Orthorhombic Ti2TaAlIr4Ru8 from first principles

Ti2TaAlIr4Ru8 was derived from TiTaIr2Co4 (Pmm2; itself made from TaCo3 by substitution) by replacing 50% of the Ta by Al in an ordered pattern, then replacing Co by Ru.

VASP relaxed the cell in r2SCAN, with PBE PAW potentials (Al, Ti_sv, Ru_pv, Ta_pv, Ir), a 450 eV cutoff, Gaussian smearing of 0.1 eV. A copy was also relaxed with the machine-learned potential MACE-MPA-0.

Computing times, on virtual CPUs of a shared Intel Xeon server
Method | k-points | One run
r2SCAN (VASP) | 6×6×6 | 6.2 min on 16 CPUs
MACE-MPA-0 | n/a | under 1 s on 1 CPU
One run is the wall time to compute the 16-atom cell from scratch, at fixed geometry with those k-points, plus any analysis of its bands, orbitals and charges, which differs between methods.

The density of states is a broadened average over interpolated bands, and can be 20% or more from the value at the Fermi level itself.

The crystal is orthorhombic (Fmm2). Its primitive cell in extended XYZ format, in Å:
16
Lattice="-3.8437 3.8536 0 -3.8437 -3.8536 0 3.8437 0 7.6886" pbc="T T T"
Ti 0 0 3.948
Ti -3.844 0 3.719
Ru 0 1.991 5.778
Ru 0 -1.991 5.778
Ru 1.993 0 5.779
Ru -1.993 0 5.779
Ru -1.922 1.927 7.668
Ru -1.922 -1.927 7.668
Ru -3.844 -1.949 1.913
Ru -3.844 1.949 1.913
Al 0 0 0.043
Ta 0 0 7.679
Ir -5.792 0 1.915
Ir -1.896 0 1.915
Ir -1.922 -1.927 3.851
Ir -1.922 1.927 3.851

At 0 K, MACE-MPA-0 finds no imaginary vibration in a supercell of 64 atoms.

Property | Method and value
Formation energy (eV/atom) | r2SCAN gives −0.359, MACE-MPA-0 gives −0.350
Volume per atom (Å³) | r2SCAN gives 14.24, MACE-MPA-0 gives 14.58
Bulk modulus (GPa) | MACE-MPA-0 gives 270
Density of states within 0.4 eV of E_F (states/eV per atom) | r2SCAN gives 1.01

It has no band gap in r2SCAN, and the states at the Fermi level are mainly Ru d.